Relaxed structures: BaSrHfZrO6

One point defect at a time was put into BaSrHfZrO6: Sr vacancy (site 1 of 2); Hf-on-Zr antisite. The perfect cell has 40 atoms. Its lattice was held, and the atoms relaxed.

A neutral Sr vacancy (site 1 of 2) in BaSrHfZrO6 (P4/mmm), 40-atom cell, spin-polarized, relaxed in PBEsol (VASP):
{"group": "I4/mmm", "cell": {"a": 5.859, "c": 33.154}, "sites": [["Ba", "4e", 0, 0, 0.1249], ["Ba", "4e", 0, 0, 0.3772], ["Hf", "8g", 0, 0.5, 0.1884], ["O", "4c", 0, 0.5, 0], ["O", "4d", 0, 0.5, 0.25], ["O", "8g", 0, 0.5, 0.1268], ["O", "16m", 0.2419, 0.2419, 0.0659], ["O", "16m", 0.2496, 0.2496, 0.3091], ["Sr", "2a", 0, 0, 0], ["Sr", "4e", 0, 0, 0.2504], ["Zr", "8g", 0, 0.5, 0.0607]]}

A neutral Hf-on-Zr antisite in BaSrHfZrO6 (P4/mmm), 40-atom cell, relaxed in PBEsol (VASP):
40
Lattice="-4.1429 4.1429 0 -4.1429 -4.1429 0 0 -4.1429 16.5772" pbc="T T T"
Zr -4.143 -4.441 2.087
O -4.143 -2.359 2.116
O -6.204 -0.298 2.116
Hf -4.143 -0.298 2.087
O -2.082 -0.298 2.116
O -4.143 1.763 2.116
O -4.143 -4.441 4.14
Sr -6.214 -2.37 4.134
Sr -2.071 -2.37 4.134
O -4.143 -0.298 4.128
Zr -4.143 -4.441 6.2
O -4.143 -2.37 6.165
O -6.214 -0.298 6.165
Zr -4.143 -0.298 6.19
O -2.072 -0.298 6.165
O -4.143 1.773 6.165
O -4.143 -4.441 8.316
Ba -6.214 -2.37 8.308
Ba -2.071 -2.37 8.308
O -4.143 -0.298 8.312
O -4.143 -6.513 10.427
O -6.214 -4.441 10.427
Hf -4.143 -4.441 10.404
O -2.072 -4.441 10.427
O -4.143 -2.37 10.427
Hf -4.143 -0.298 10.398
O -4.143 -4.441 12.439
Sr -6.214 -2.37 12.437
Sr -2.071 -2.37 12.437
O -4.143 -0.298 12.434
O -4.143 -6.512 14.446
O -6.214 -4.441 14.446
O -2.072 -4.441 14.446
O -4.143 -2.37 14.446
Hf -4.143 -4.441 14.476
Hf -4.143 -0.298 14.469
O -4.143 -4.441 16.567
Ba -6.214 -2.37 16.563
Ba -2.071 -2.37 16.563
O -4.143 -0.298 16.553
